Relaxed structures: HfZr2TiTe8

Sheets with different numbers of (100) layers were taken from layered HfZr2TiTe8, stacked as in the bulk. Indices refer to the conventional cell of the ordered crystal (P2/m). Each sheet stands free in vacuum, and its atoms and in-plane lattice relaxed.

A sheet of HfZr2TiTe8 (P2/m), 1 layer, relaxed in r2SCAN+D3(BJ):
12
Lattice="7.878 0 0 0 6.8055 0 0 0 16.6261" pbc="T T F"
Te 3.939 2.258 6.524
Te 0 2.192 6.565
Te 1.919 5.716 6.579
Te 5.959 5.716 6.579
Ti 0 0 8.313
Hf 3.939 0 8.313
Zr 1.956 3.403 8.313
Zr 5.922 3.403 8.313
Te 1.919 1.089 10.047
Te 5.959 1.089 10.047
Te 3.939 4.547 10.102
Te 0 4.613 10.061

A sheet of HfZr2TiTe8 (P2/m), 1 layer, relaxed in rVV10:
12
Lattice="7.9417 0 0 0 6.8534 0 0 0 16.6261" pbc="T T F"
Te 0 2.21 6.536
Te 3.971 2.277 6.494
Te 1.934 5.755 6.549
Te 6.008 5.755 6.549
Ti 0 0 8.313
Hf 3.971 0 8.313
Zr 1.971 3.427 8.313
Zr 5.971 3.427 8.313
Te 1.934 1.098 10.078
Te 6.008 1.098 10.078
Te 0 4.643 10.09
Te 3.971 4.576 10.132

A sheet of HfZr2TiTe8 (P2/m), 2 layers, relaxed in r2SCAN+D3(BJ):
24
Lattice="7.8658 0 0 0 6.7947 0 0 0 23.3305" pbc="T T F"
Te 3.933 2.255 6.506
Te 0 2.184 6.553
Te 1.91 5.705 6.562
Te 5.956 5.705 6.562
Ti 0 0.001 8.32
Zr 1.954 3.398 8.301
Zr 5.912 3.398 8.301
Hf 3.933 6.791 8.289
Te 1.922 1.086 10.03
Te 5.944 1.086 10.03
Te 3.933 4.543 10.083
Te 0 4.597 10.051
Te 3.933 2.241 13.247
Te 0 2.187 13.279
Te 1.922 5.698 13.3
Te 5.944 5.698 13.3
Zr 1.954 3.386 15.029
Zr 5.912 3.386 15.029
Ti 0 6.783 15.01
Hf 3.933 6.788 15.041
Te 1.91 1.078 16.769
Te 5.956 1.078 16.769
Te 3.933 4.529 16.824
Te 0 4.6 16.777

A sheet of HfZr2TiTe8 (P2/m), 2 layers, relaxed in rVV10:
24
Lattice="7.9405 0 0 0 6.854 0 0 0 23.3305" pbc="T T F"
Te 0 2.201 6.511
Te 3.97 2.276 6.461
Te 1.925 5.753 6.519
Te 6.016 5.753 6.519
Ti 0 0 8.315
Zr 1.971 3.427 8.286
Zr 5.969 3.427 8.286
Hf 3.97 6.847 8.271
Te 1.942 1.097 10.047
Te 5.999 1.097 10.047
Te 0 4.629 10.069
Te 3.97 4.577 10.098
Te 3.97 2.266 13.232
Te 0 2.214 13.262
Te 1.942 5.746 13.284
Te 5.999 5.746 13.284
Zr 1.971 3.416 15.045
Zr 5.969 3.416 15.045
Ti 0 6.843 15.016
Hf 3.97 6.85 15.059
Te 1.925 1.09 16.811
Te 6.016 1.09 16.811
Te 0 4.642 16.819
Te 3.97 4.567 16.869
